Hexagonal Ta9FeCoS6 from first principles

This crystal was modelled from Ta9Co2S6 (P-62m) by replacing 50% of the Co by Fe in an ordered pattern.

Method
PBE: plane-wave DFT (VASP), gave the structure
SevenNet-l3i5: machine-learned potential, relaxed for itself

Computing times, on virtual CPUs of a shared server
Method | k-points | One run
PBE (VASP) | 4×4×9 | 1.8 min on 8 CPUs
r2SCAN (VASP) | 4×4×9 | 3.1 min on 16 CPUs
SevenNet-l3i5 | n/a | under 1 s on 1 CPU
One run is the wall time to compute the 17-atom cell from scratch, at fixed geometry with those k-points, plus any analysis of its bands, orbitals and charges, which differs between methods.

A machine-learned potential finds that this structure, once disturbed, distorts and gains at least 5 meV per atom. The density of states is a broadened average over interpolated bands, and can be 20% or more from the value at the Fermi level itself. The properties listed below are for a state without spin. Of similar compositions that were left so, about one in seven turned out to have a magnetic state that lies lower, so the missing moment may come from the set-up. The formation energy's elemental references include the S8 molecule. The k-mesh alone can make changes of about 3% in the density of states, so its trend here is hardly resolved.

Properties
Property | PBE | SevenNet-l3i5
Formation energy (eV/atom) | −0.736 | −0.758
Volume per atom (Å³) | 18.05 | 18.16
Bulk modulus (GPa) | n/a | 99
Density of states within 0.4 eV of E_F (states/eV per atom) | 0.52 | n/a

It has no band gap in PBE.

Stability
At 0 K, SevenNet-l3i5 finds it unstable, with imaginary vibration in a supercell of 68 atoms (down to 82i cm⁻¹).

Structure
The crystal is hexagonal, P-6 (No. 174), with a = 10.322 Å, c = 3.326 Å. Its sites are S 3k (0.2744, 0.2744, 1/2), 3j (0.2956, 0.0007, 0); Fe 1c (1/3, 2/3, 0); Co 1e (2/3, 1/3, 0); Ta 3j (0.5436, 0.0018, 0), 3k (0.2012, 0.4637, 1/2), 3k (0.4635, 0.2012, 1/2).